Relaxed structures: TiCo3

In TiCo3, every Ti atom was replaced by Nb, Ta or Ir. Each began in the structure of TiCo3, and the atoms and the lattice relaxed within its symmetry.

IrCo3 (Pm-3m), spin-polarized, relaxed in PBEsol (GPAW) (doubtful):
{"group": "Pm-3m", "cell": {"a": 3.563}, "sites": [["Co", "3c", 0, 0.5, 0.5], ["Ir", "1a", 0, 0, 0]]}

IrCo3 (Pm-3m), held on the lattice of TiCo3, spin-polarized, relaxed in PBEsol (GPAW):
{"group": "Pm-3m", "cell": {"a": 3.556}, "sites": [["Co", "3c", 0, 0.5, 0.5], ["Ir", "1a", 0, 0, 0]]}

IrCo3 (Pm-3m), held on the lattice of TiCo3, spin-polarized, relaxed in PBE (VASP) (doubtful):
{"group": "Pm-3m", "cell": {"a": 3.603}, "sites": [["Co", "3c", 0, 0.5, 0.5], ["Ir", "1a", 0, 0, 0]]}
